Crystal record: BaGa3Ge (I4mm)

This crystal was derived from BaGa3Si (I4mm) by replacing Si by Ge.

VASP relaxed the cell in r2SCAN, with PBE PAW potentials (Ga_d, Ge_d, Ba_sv_GW), a 520 eV cutoff, Gaussian smearing of 0.1 eV. That geometry also served for BEEF-vdW (VASP). A copy was also relaxed with PBEsol (GPAW) and the machine-learned potential PET-MAD-S 1.6.

Computing times, on virtual CPUs of a shared AMD EPYC server
Method | k-points | One run
r2SCAN (VASP) | 8×8×8 | not given
r2SCAN (GPAW) | 8×8×8 | 96 s on 4 CPUs
PBEsol (GPAW) | 8×8×8 | 61 s on 2 CPUs
BEEF-vdW (VASP) | 8×8×8 | not given
PET-MAD-S 1.6 | n/a | under 1 s on 1 CPU
One run is the wall time to compute the 5-atom cell from scratch, at fixed geometry with those k-points, plus any analysis of its bands, orbitals and charges, which differs between methods.

BEEF-vdW is a GGA with nonlocal correlation for dispersion forces, fitted with surface chemistry in mind. The density of states is a broadened average over interpolated bands, and can be 20% or more from the value at the Fermi level itself.

Method | Formation energy (eV/atom) | Volume per atom (Å³) | Bulk modulus (GPa) | Density of states within 0.4 eV of E_F (states/eV per atom)
r2SCAN | −0.462 | 22.65 | n/a | 0.26
PBEsol | −0.445 | 22.33 | n/a | 0.32
PET-MAD-S 1.6 | −0.476 | 22.53 | 49 | n/a
BEEF-vdW | n/a | n/a | n/a | 0.32

It has no band gap in r2SCAN, and the states at the Fermi level are mainly Ga p and Ga s.

At 0 K, PET-MAD-S 1.6 finds no imaginary vibration in a supercell of 40 atoms.

The crystal is tetragonal (I4mm). Its primitive cell in fractional coordinates:
a, b, c = 4.697, 4.697, 6.114 Å; α, β, γ = 112.59°, 67.41°, 90°
Ge 0.622 0.378 0.756
Ga 0.3698 0.6302 0.2605
Ga 0.7503 0.7497 0.4994
Ga 0.2503 0.2497 0.4994
Ba 0.0014 0.9986 0.9971